Relaxed structures: Ga3PSb2

Biaxial strain was applied to Ga3PSb2 in the (010) plane. Positive strain is tensile. Indices refer to the conventional cell of the ordered crystal (Imm2). On the cubic axes of the simpler crystal in which P and Sb aren't told apart, (010) is of the type {110}. The atoms and the rest of the lattice relaxed, so that the only stress is the imposed one.

Ga3PSb2 (Imm2), relaxed in WC (GPAW):
{"group": "Imm2", "cell": {"a": 4.177, "b": 12.508, "c": 5.883}, "sites": [["Ga", "2a", 0, 0, 0.9695], ["Ga", "4d", 0, 0.3461, 0.0154], ["P", "2b", 0, 0.5, 0.2525], ["Sb", "4d", 0, 0.1652, 0.2485]]}

Ga3PSb2 (Imm2), relaxed in r2SCAN+rVV10 (VASP):
{"group": "Imm2", "cell": {"a": 4.161, "b": 12.476, "c": 5.875}, "sites": [["Ga", "2a", 0, 0, 0.0322], ["Ga", "4d", 0, 0.347, 0.9833], ["P", "2b", 0, 0.5, 0.7483], ["Sb", "4d", 0, 0.1651, 0.7515]]}

Ga3PSb2 (Imm2), -1.2% biaxial strain in the (010) plane, relaxed in r2SCAN (VASP):
{"group": "Imm2", "cell": {"a": 4.127, "b": 12.597, "c": 5.822}, "sites": [["Ga", "2a", 0, 0, 0.0311], ["Ga", "4d", 0, 0.3468, 0.982], ["P", "2b", 0, 0.5, 0.7493], ["Sb", "4d", 0, 0.1653, 0.7528]]}

Ga3PSb2 (Imm2), -1.2% biaxial strain in the (010) plane, relaxed in PBEsol (VASP):
{"group": "Imm2", "cell": {"a": 4.115, "b": 12.561, "c": 5.798}, "sites": [["Ga", "2a", 0, 0, 0.9687], ["Ga", "4d", 0, 0.3472, 0.0181], ["P", "2b", 0, 0.5, 0.2516], ["Sb", "4d", 0, 0.1655, 0.2467]]}

Ga3PSb2 (Imm2), -1.2% biaxial strain in the (010) plane, relaxed in WC (GPAW):
{"group": "Imm2", "cell": {"a": 4.127, "b": 12.602, "c": 5.812}, "sites": [["Ga", "2a", 0, 0, 0.9709], ["Ga", "4d", 0, 0.3462, 0.0169], ["P", "2b", 0, 0.5, 0.2518], ["Sb", "4d", 0, 0.1655, 0.2467]]}

Ga3PSb2 (Imm2), -1.2% biaxial strain in the (010) plane, relaxed in r2SCAN+rVV10 (VASP):
{"group": "Imm2", "cell": {"a": 4.111, "b": 12.559, "c": 5.804}, "sites": [["Ga", "2a", 0, 0, 0.0312], ["Ga", "4d", 0, 0.347, 0.9818], ["P", "2b", 0, 0.5, 0.749], ["Sb", "4d", 0, 0.1653, 0.7532]]}

Ga3PSb2 (Imm2), -2.4% biaxial strain in the (010) plane, relaxed in r2SCAN (VASP):
{"group": "Imm2", "cell": {"a": 4.077, "b": 12.691, "c": 5.751}, "sites": [["Ga", "2a", 0, 0, 0.0299], ["Ga", "4d", 0, 0.347, 0.9803], ["P", "2b", 0, 0.5, 0.75], ["Sb", "4d", 0, 0.1656, 0.7548]]}

Ga3PSb2 (Imm2), -2.4% biaxial strain in the (010) plane, relaxed in PBEsol (VASP):
{"group": "Imm2", "cell": {"a": 4.065, "b": 12.66, "c": 5.728}, "sites": [["Ga", "2a", 0, 0, 0.0296], ["Ga", "4d", 0, 0.3473, 0.9802], ["P", "2b", 0, 0.5, 0.7492], ["Sb", "4d", 0, 0.1658, 0.7553]]}

Ga3PSb2 (Imm2), -2.4% biaxial strain in the (010) plane, relaxed in WC (GPAW):
{"group": "Imm2", "cell": {"a": 4.077, "b": 12.707, "c": 5.742}, "sites": [["Ga", "2a", 0, 0, 0.0274], ["Ga", "4d", 0, 0.3463, 0.9813], ["P", "2b", 0, 0.5, 0.7493], ["Sb", "4d", 0, 0.1658, 0.7553]]}

Ga3PSb2 (Imm2), -2.4% biaxial strain in the (010) plane, relaxed in r2SCAN+rVV10 (VASP):
{"group": "Imm2", "cell": {"a": 4.061, "b": 12.652, "c": 5.734}, "sites": [["Ga", "2a", 0, 0, 0.0298], ["Ga", "4d", 0, 0.347, 0.9801], ["P", "2b", 0, 0.5, 0.7498], ["Sb", "4d", 0, 0.1656, 0.7551]]}

Ga3PSb2 (Imm2), -3.6% biaxial strain in the (010) plane, relaxed in r2SCAN (VASP):
{"group": "Imm2", "cell": {"a": 4.027, "b": 12.791, "c": 5.68}, "sites": [["Ga", "2a", 0, 0, 0.0284], ["Ga", "4d", 0, 0.3471, 0.9785], ["P", "2b", 0, 0.5, 0.751], ["Sb", "4d", 0, 0.1658, 0.7569]]}

Ga3PSb2 (Imm2), -3.6% biaxial strain in the (010) plane, relaxed in PBEsol (VASP):
{"group": "Imm2", "cell": {"a": 4.015, "b": 12.782, "c": 5.657}, "sites": [["Ga", "2a", 0, 0, 0.0277], ["Ga", "4d", 0, 0.3474, 0.978], ["P", "2b", 0, 0.5, 0.7505], ["Sb", "4d", 0, 0.1663, 0.7579]]}

Ga3PSb2 (Imm2), -3.6% biaxial strain in the (010) plane, relaxed in WC (GPAW):
{"group": "Imm2", "cell": {"a": 4.026, "b": 12.829, "c": 5.671}, "sites": [["Ga", "2a", 0, 0, 0.0254], ["Ga", "4d", 0, 0.3463, 0.9792], ["P", "2b", 0, 0.5, 0.7507], ["Sb", "4d", 0, 0.1661, 0.7578]]}

Ga3PSb2 (Imm2), -3.6% biaxial strain in the (010) plane, relaxed in r2SCAN+rVV10 (VASP):
{"group": "Imm2", "cell": {"a": 4.012, "b": 12.757, "c": 5.663}, "sites": [["Ga", "2a", 0, 0, 0.9718], ["Ga", "4d", 0, 0.3471, 0.0219], ["P", "2b", 0, 0.5, 0.2491], ["Sb", "4d", 0, 0.1659, 0.2427]]}

Ga3PSb2 (Imm2), -3.6% biaxial strain in the (010) plane, other dimensions held, relaxed in r2SCAN (VASP):
{"group": "Imm2", "cell": {"a": 4.027, "b": 12.516, "c": 5.68}, "sites": [["Ga", "2a", 0, 0, 0.0305], ["Ga", "4d", 0, 0.347, 0.9798], ["P", "2b", 0, 0.5, 0.7493], ["Sb", "4d", 0, 0.1655, 0.7553]]}

Ga3PSb2 (Imm2), -3.6% biaxial strain in the (010) plane, other dimensions held, relaxed in PBEsol (VASP):
{"group": "Imm2", "cell": {"a": 4.015, "b": 12.473, "c": 5.657}, "sites": [["Ga", "2a", 0, 0, 0.0303], ["Ga", "4d", 0, 0.3474, 0.9798], ["P", "2b", 0, 0.5, 0.7483], ["Sb", "4d", 0, 0.1658, 0.7558]]}

Ga3PSb2 (Imm2), -3.6% biaxial strain in the (010) plane, other dimensions held, relaxed in WC (GPAW):
{"group": "Imm2", "cell": {"a": 4.026, "b": 12.508, "c": 5.671}, "sites": [["Ga", "2a", 0, 0, 0.0278], ["Ga", "4d", 0, 0.3463, 0.9812], ["P", "2b", 0, 0.5, 0.7484], ["Sb", "4d", 0, 0.1658, 0.7557]]}

Ga3PSb2 (Imm2), -3.6% biaxial strain in the (010) plane, other dimensions held, relaxed in r2SCAN+rVV10 (VASP):
{"group": "Imm2", "cell": {"a": 4.012, "b": 12.476, "c": 5.663}, "sites": [["Ga", "2a", 0, 0, 0.9696], ["Ga", "4d", 0, 0.347, 0.0203], ["P", "2b", 0, 0.5, 0.2509], ["Sb", "4d", 0, 0.1656, 0.2444]]}
